Relaxed structures: CsRb3Cu2As2

One point defect at a time was put into CsRb3Cu2As2: As-on-Cu antisite; Cs-on-Rb antisite (next to 4 As, 2 Cs, 4 Cu and 4 Rb); Rb vacancy (next to 4 As, 2 Cs, 4 Cu and 5 Rb). The perfect cell has 32 atoms. Its lattice was held, and the atoms relaxed.

CsRb3Cu2As2 (Pm), relaxed in r2SCAN:
{"group": "Pm", "cell": {"a": 6.32, "b": 6.216, "c": 6.928, "beta": 109.24}, "sites": [["As", "1a", 0.7192, 0, 0.4172], ["As", "1b", 0.3089, 0.5, 0.9426], ["Cs", "1a", 0.9725, 0, 0.0037], ["Cu", "2c", 0.5162, 0.2509, 0.1792], ["Rb", "1a", 0.3195, 0, 0.6813], ["Rb", "1b", 0.0479, 0.5, 0.3446], ["Rb", "1b", 0.7089, 0.5, 0.6708]]}

CsRb3Cu2As2 (Pm), relaxed in PBEsol:
{"group": "Pm", "cell": {"a": 6.303, "b": 6.107, "c": 6.787, "beta": 108.91}, "sites": [["As", "1a", 0.7287, 0, 0.4199], ["As", "1b", 0.3006, 0.5, 0.9421], ["Cs", "1a", 0.9775, 0, 0.0023], ["Cu", "2c", 0.516, 0.2486, 0.1783], ["Rb", "1a", 0.3238, 0, 0.6775], ["Rb", "1b", 0.0428, 0.5, 0.3459], ["Rb", "1b", 0.7039, 0.5, 0.6744]]}

CsRb3Cu2As2 (Pm), relaxed in r2SCAN+D4:
{"group": "Pm", "cell": {"a": 6.295, "b": 6.172, "c": 6.9, "beta": 109.1}, "sites": [["As", "1a", 0.7211, 0, 0.4184], ["As", "1b", 0.3071, 0.5, 0.9411], ["Cs", "1a", 0.9716, 0, 0.0028], ["Cu", "2c", 0.5162, 0.251, 0.1792], ["Rb", "1a", 0.3195, 0, 0.6799], ["Rb", "1b", 0.0485, 0.5, 0.3457], ["Rb", "1b", 0.7089, 0.5, 0.6723]]}

A neutral As-on-Cu antisite in CsRb3Cu2As2 (Pm), 32-atom cell, relaxed in r2SCAN:
32
Lattice="-4.1153 6.2161 -6.492 4.1153 6.2161 6.492 8.5241 0 -6.6439" pbc="T T T"
Rb 1.816 6.189 -10.884
As 5.375 6.245 -9.079
Cu 5.746 4.427 -7.692
As 4.98 8.28 -7.547
Cs 2.369 6.133 -6.811
Cs -3.782 6.24 -6.457
As 6.752 9.472 -6.223
As 6.451 2.933 -6.104
Rb 5.744 6.321 -4.764
Rb -0.369 6.201 -4.59
Rb 3.363 9.258 -4.583
Rb 3.244 3.068 -4.453
Rb 9.555 3.085 -4.369
Rb 9.73 9.338 -4.414
As 2.721 6.213 -2.873
As 8.953 6.223 -2.833
Rb 6.426 3.466 -2.506
Rb 0.474 9.331 -2.368
Rb 6.763 9.119 -2.302
Rb 0.469 3.107 -2.169
Cu 3.448 1.549 -1.251
Cu 9.819 4.693 -1.284
Cu 3.466 7.712 -1.267
Cu 9.784 7.707 -1.262
Cu 3.4 4.725 -1.231
Cu 3.461 10.731 -1.25
Cs 0.117 6.315 -0.151
Cs 6.522 6.163 -0.002
As 4.104 3.135 0.309
As 4.227 9.214 0.33
Rb 3.537 6.182 2.072
As 6.877 6.136 3.726

A neutral As-on-Cu antisite in CsRb3Cu2As2 (Pm), 32-atom cell, relaxed in PBEsol:
32
Lattice="-4.1418 6.1071 -6.3961 4.1418 6.1071 6.3961 8.463 0 -6.4722" pbc="T T T"
Rb 1.694 6.07 -10.663
As 5.241 6.11 -8.898
Cu 5.674 4.303 -7.528
As 4.935 8.148 -7.366
Cs 2.305 6.074 -6.637
Cs -3.838 6.123 -6.342
As 6.728 9.309 -6.056
As 6.474 2.86 -5.946
Rb 5.656 6.205 -4.612
Rb -0.431 6.091 -4.486
Rb 3.359 9.117 -4.458
Rb 3.263 3.022 -4.388
Rb 9.547 3.023 -4.261
Rb 9.708 9.156 -4.325
As 2.627 6.1 -2.808
As 8.865 6.11 -2.75
Rb 6.445 3.374 -2.421
Rb 0.5 9.183 -2.315
Rb 0.483 3.04 -2.159
Rb 6.778 8.993 -2.229
Cu 3.43 1.534 -1.193
Cu 3.394 4.646 -1.183
Cu 9.765 4.604 -1.207
Cu 3.446 7.563 -1.214
Cu 9.756 7.556 -1.186
Cu 3.454 10.579 -1.201
Cs 0.047 6.184 -0.157
Cs 6.466 6.061 0.031
As 4.175 3.089 0.346
As 4.279 9.063 0.339
Rb 3.506 6.08 2.068
As 6.824 6.056 3.686

A neutral As-on-Cu antisite in CsRb3Cu2As2 (Pm), 32-atom cell, relaxed in r2SCAN+D4:
32
Lattice="-4.107 6.1716 -6.4762 4.107 6.1716 6.4762 8.4817 0 -6.6118" pbc="T T T"
Rb 1.8 6.143 -10.825
As 5.331 6.2 -9.049
Cu 5.708 4.385 -7.664
As 4.952 8.235 -7.517
Cs 2.35 6.09 -6.776
Cs -3.766 6.2 -6.43
As 6.72 9.411 -6.184
As 6.431 2.909 -6.071
Rb 5.711 6.278 -4.738
Rb -0.378 6.154 -4.567
Rb 3.343 9.196 -4.562
Rb 3.235 3.044 -4.448
Rb 9.518 3.066 -4.354
Rb 9.687 9.274 -4.398
As 2.697 6.163 -2.867
As 8.902 6.184 -2.828
Rb 6.396 3.44 -2.497
Rb 0.458 9.259 -2.362
Rb 6.73 9.061 -2.295
Rb 0.459 3.08 -2.184
Cu 9.775 4.666 -1.271
Cu 3.449 7.653 -1.257
Cu 3.434 1.543 -1.241
Cu 3.385 4.687 -1.219
Cu 9.746 7.648 -1.248
Cu 3.443 10.651 -1.242
Cs 0.12 6.26 -0.144
Cs 6.503 6.117 0.007
As 4.104 3.113 0.326
As 4.219 9.146 0.341
Rb 3.528 6.137 2.081
As 6.845 6.096 3.717

A neutral Cs-on-Rb antisite (next to 4 As, 2 Cs, 4 Cu and 4 Rb) in CsRb3Cu2As2 (Pm), 32-atom cell, relaxed in r2SCAN:
32
Lattice="-4.1153 6.2161 -6.492 4.1153 6.2161 6.492 8.5241 0 -6.6439" pbc="T T T"
Rb 1.691 6.227 -10.994
As 4.931 6.245 -9.32
Cu 5.667 4.668 -7.781
Cu 5.629 7.798 -7.734
Cs 2.405 6.232 -6.597
Cs -3.936 6.221 -6.515
As 6.454 3.108 -6.254
As 6.386 9.324 -6.151
Rb 3.313 3.108 -4.476
Rb 9.637 3.108 -4.51
Rb -0.509 6.197 -4.483
Rb 5.807 6.205 -4.502
Rb 9.627 9.324 -4.485
Rb 3.316 9.324 -4.399
As 2.693 6.167 -2.774
As 9.046 6.187 -2.828
Rb 0.465 3.108 -2.278
Rb 6.764 3.108 -2.344
Cs 0.397 9.324 -2.282
Rb 6.776 9.324 -2.331
Cu 9.782 7.764 -1.289
Cu 3.468 1.602 -1.233
Cu 3.468 4.614 -1.233
Cu 9.745 4.634 -1.242
Cu 3.467 7.724 -1.232
Cu 3.467 10.924 -1.232
Cs 6.521 6.2 -0.105
Cs 0.179 6.211 -0.023
As 4.261 3.108 0.339
As 4.21 9.324 0.279
Rb 3.607 6.235 2.009
As 6.809 6.265 3.719

A neutral Cs-on-Rb antisite (next to 4 As, 2 Cs, 4 Cu and 4 Rb) in CsRb3Cu2As2 (Pm), 32-atom cell, relaxed in PBEsol:
32
Lattice="-4.1418 6.1071 -6.3961 4.1418 6.1071 6.3961 8.463 0 -6.4722" pbc="T T T"
As 4.809 6.132 -9.137
Cu 5.604 4.595 -7.599
Cu 5.574 7.65 -7.559
Cs 2.327 6.119 -6.454
Cs -4.004 6.106 -6.414
As 6.451 3.054 -6.095
As 6.388 9.161 -6.001
Rb 5.727 0.011 -4.362
Rb 3.317 3.054 -4.394
Rb 9.631 3.054 -4.397
Rb -0.567 6.09 -4.378
Rb 5.727 6.096 -4.362
Rb 9.619 9.161 -4.37
Rb 3.32 9.161 -4.316
As 2.612 6.055 -2.719
As 8.951 6.082 -2.741
Rb 6.775 3.054 -2.267
Rb 6.778 9.161 -2.263
Rb 0.478 3.054 -2.239
Cs 0.425 9.161 -2.238
Cu 3.451 1.566 -1.183
Cu 3.451 4.541 -1.183
Cu 9.716 4.564 -1.163
Cu 3.446 7.573 -1.183
Cu 9.746 7.62 -1.203
Cu 3.446 10.749 -1.183
Cs 6.469 6.095 -0.058
Cs 0.138 6.108 -0.018
As 4.252 9.161 0.296
As 4.311 3.054 0.364
Rb 3.574 6.124 2.018
As 6.754 6.16 3.677

A neutral Cs-on-Rb antisite (next to 4 As, 2 Cs, 4 Cu and 4 Rb) in CsRb3Cu2As2 (Pm), 32-atom cell, relaxed in r2SCAN+D4:
32
Lattice="-4.107 6.1716 -6.4762 4.107 6.1716 6.4762 8.4817 0 -6.6118" pbc="T T T"
Rb 1.668 6.184 -10.945
As 4.892 6.199 -9.291
Cu 5.635 4.632 -7.748
Cu 5.597 7.743 -7.701
Cs 2.391 6.187 -6.568
Cs -3.928 6.176 -6.496
As 6.43 3.086 -6.214
As 6.359 9.257 -6.113
Rb 3.297 3.086 -4.468
Rb 9.6 3.086 -4.495
Rb -0.514 6.152 -4.461
Rb 5.774 6.159 -4.469
Rb 9.587 9.257 -4.467
Rb 3.298 9.257 -4.385
As 2.668 6.12 -2.769
As 8.999 6.144 -2.815
Rb 0.455 3.086 -2.277
Rb 6.737 3.086 -2.334
Cs 0.387 9.257 -2.278
Rb 6.743 9.257 -2.323
Cu 9.742 7.712 -1.272
Cu 3.452 1.594 -1.226
Cu 3.452 4.578 -1.226
Cu 9.704 4.6 -1.224
Cu 3.452 7.666 -1.225
Cu 3.452 10.849 -1.225
Cs 6.498 6.156 -0.092
Cs 0.179 6.168 -0.019
As 4.201 9.257 0.288
As 4.257 3.086 0.35
Rb 3.593 6.191 2.015
As 6.775 6.223 3.707

A neutral Rb vacancy (next to 4 As, 2 Cs, 4 Cu and 5 Rb) in CsRb3Cu2As2 (Pm), 32-atom cell, spin-polarized, relaxed in r2SCAN:
31
Lattice="-4.1153 6.2161 -6.492 4.1153 6.2161 6.492 8.5241 0 -6.6439" pbc="T T T"
Rb 1.63 6.217 -10.868
As 5.011 6.12 -9.235
Cu 5.657 4.581 -7.671
Cu 5.751 7.637 -7.637
Cs 2.368 6.282 -6.649
As 6.364 9.324 -6.152
As 6.375 3.108 -6.071
Rb 9.625 9.324 -4.581
Rb -0.584 6.421 -4.524
Rb 3.191 9.324 -4.504
Rb 3.294 3.108 -4.368
Rb 5.746 6.215 -4.376
Rb 7.618 3.108 -2.826
As 2.53 6.37 -2.786
As 9.127 6.312 -2.743
Rb 0.342 3.108 -2.311
Rb 6.79 9.324 -2.305
Rb 0.203 9.324 -2.2
Cu 3.434 1.444 -1.401
Cu 3.434 4.772 -1.401
Cu 3.373 7.871 -1.221
Cu 9.772 7.852 -1.179
Cu 3.373 10.778 -1.221
Cu 9.866 4.795 -1.145
Cs 6.483 6.15 -0.157
As 4.31 3.108 -0.084
Cs 0.236 0.254 0.161
Cs 0.236 5.962 0.161
As 4.246 9.324 0.358
Rb 3.531 6.011 1.968
As 6.646 6.062 3.706

A neutral Rb vacancy (next to 4 As, 2 Cs, 4 Cu and 5 Rb) in CsRb3Cu2As2 (Pm), 32-atom cell, spin-polarized, relaxed in PBEsol:
31
Lattice="-4.1418 6.1071 -6.3961 4.1418 6.1071 6.3961 8.463 0 -6.4722" pbc="T T T"
Rb 1.527 6.111 -10.634
As 4.879 6.002 -9.054
Cu 5.599 4.502 -7.492
Cu 5.689 7.482 -7.466
Cs 2.296 6.16 -6.497
As 6.361 9.161 -6.008
As 6.391 3.054 -5.912
Rb 9.618 9.161 -4.467
Rb -0.653 6.337 -4.426
Rb 3.203 9.161 -4.414
Rb 3.301 3.054 -4.299
Rb 5.669 6.104 -4.238
Rb 7.57 3.054 -2.698
As 2.445 6.247 -2.737
As 9.021 6.212 -2.658
Rb 0.357 3.054 -2.291
Rb 6.795 9.161 -2.243
Rb 0.261 9.161 -2.122
Cu 3.423 1.4 -1.348
Cu 3.423 4.707 -1.348
Cu 3.365 7.698 -1.177
Cu 3.365 10.623 -1.177
Cu 9.831 4.732 -1.07
Cu 9.741 7.712 -1.096
As 4.389 3.054 -0.089
Cs 6.438 6.054 -0.101
Cs 0.202 0.249 0.168
Cs 0.202 5.858 0.168
As 4.284 9.161 0.358
Rb 3.488 5.878 1.97
As 6.587 5.967 3.659

A neutral Rb vacancy (next to 4 As, 2 Cs, 4 Cu and 5 Rb) in CsRb3Cu2As2 (Pm), 32-atom cell, spin-polarized, relaxed in r2SCAN+D4:
31
Lattice="-4.107 6.1716 -6.4762 4.107 6.1716 6.4762 8.4817 0 -6.6118" pbc="T T T"
Rb 1.612 6.173 -10.819
As 4.97 6.073 -9.21
Cu 5.626 4.548 -7.638
Cu 5.719 7.579 -7.607
Cs 2.357 6.225 -6.614
As 6.342 9.257 -6.12
As 6.351 3.086 -6.033
Rb 9.585 9.257 -4.573
Rb -0.591 6.374 -4.506
Rb 3.18 9.257 -4.492
Rb 3.274 3.086 -4.358
Rb 5.719 6.171 -4.343
Rb 7.549 3.086 -2.78
As 2.506 6.316 -2.782
As 9.077 6.27 -2.733
Rb 0.331 3.086 -2.312
Rb 6.761 9.257 -2.304
Rb 0.193 9.257 -2.214
Cu 3.426 1.436 -1.39
Cu 3.426 4.735 -1.39
Cu 3.357 7.81 -1.217
Cu 9.733 7.795 -1.161
Cu 3.357 10.705 -1.217
Cu 9.826 4.764 -1.131
As 4.304 3.086 -0.06
Cs 6.464 6.118 -0.138
Cs 0.241 0.255 0.166
Cs 0.241 5.917 0.166
As 4.239 9.257 0.36
Rb 3.516 5.97 1.97
As 6.613 6.027 3.694
